Computed properties of CsKFeGeTe4 (I222)

This crystal was built from K2FeGeTe4 (I-42m) by replacing 50% of the K by Cs in an ordered pattern.

How was it computed?
We optimised the atoms and lattice with plane-wave r2SCAN in our DFT code, keeping the symmetry. For comparison we relaxed it with the hybrid HSE06 (our DFT code).

Computing times, on virtual CPUs of a shared AMD EPYC server
Method | k-points | One run
r2SCAN (our DFT code) | 4×4×4 | 2.3 min on 1 CPU
r2SCAN (GPAW) | 4×4×4 | not given
r2SCAN+rVV10 (our DFT code) | 4×4×4 | 64 s on 1 CPU
HSE06 (our DFT code) | 2×2×2 | 80 s on 1 CPU
PBE0-1/3 (VASP) | 2×2×2 | not given
HSE06 (VASP) | 2×2×2 | not given
One run is the wall time to compute the 8-atom cell from scratch, at fixed geometry with those k-points, plus any analysis of its bands, orbitals and charges, which differs between methods. Semilocal runs correct the energies, forces and stresses of HSE06 (our DFT code), PBE0-1/3 (VASP) and HSE06 (VASP) for a coarse k-mesh, and a single run's time leaves them out.

Spin-orbit coupling is left out of the properties listed below, though the crystal holds Te. The HSE06 k-mesh is coarse, which can put its gap about 0.05 eV off. Bulk CsKFeGeTe4 was computed with parallel spins. At its relaxed geometry under PBEsol, the lower of two antiparallel starts ends about 20 meV per magnetic atom higher, and no other order was tried.

Where are the atoms?
data_CsKFeGeTe4
_symmetry_space_group_name_H-M 'I222'
_symmetry_Int_Tables_number 23
_cell_length_a 7.203
_cell_length_b 8.866
_cell_length_c 8.962
_cell_angle_alpha 90
_cell_angle_beta 90
_cell_angle_gamma 90
loop_
_atom_site_label
_atom_site_fract_x
_atom_site_fract_y
_atom_site_fract_z
Cs1 0 0 0.5
K1 0 0.5 0
Fe1 0 0 0
Ge1 0.5 0 0
Te1 0.2477 0.1534 0.1547

What does the calculation predict?
Method | Band gap (eV) | Formation energy (eV/atom) | Spin moment per atom (μB) | Volume per atom (Å³)
r2SCAN | 0.42 | −0.590 | 0.50 | 35.77
HSE06 | 1.18 | −0.637 | 0.50 | 36.31

In r2SCAN the valence edge is mainly Fe d; the conduction edge is mainly Te p and Ge s. PBE0-1/3 typically makes a semiconductor's gap 1.1 eV too wide. The hybrid PBE0-1/3 in the program VASP disagrees on the band gap, giving 2.50 eV. LDA in the program GPAW disagrees on the volume per atom, giving 31.73 Å³. OFR2 in the program VASP has no result, as it failed a test of convergence. PBEsol+DMFT in the program w2dynamics has no result, as it moved more charge than its fixed density allows.

What is known of its stability?
At 0 K, r2SCAN finds it unstable, with imaginary vibration at the zone centre (down to 228i cm⁻¹), though r2SCAN in the program GPAW finds no imaginary vibration at the zone centre. Its r2SCAN energy of mixing from K2FeGeTe4 and Cs2FeGeTe4 in the I-42m structure is +11 meV/atom.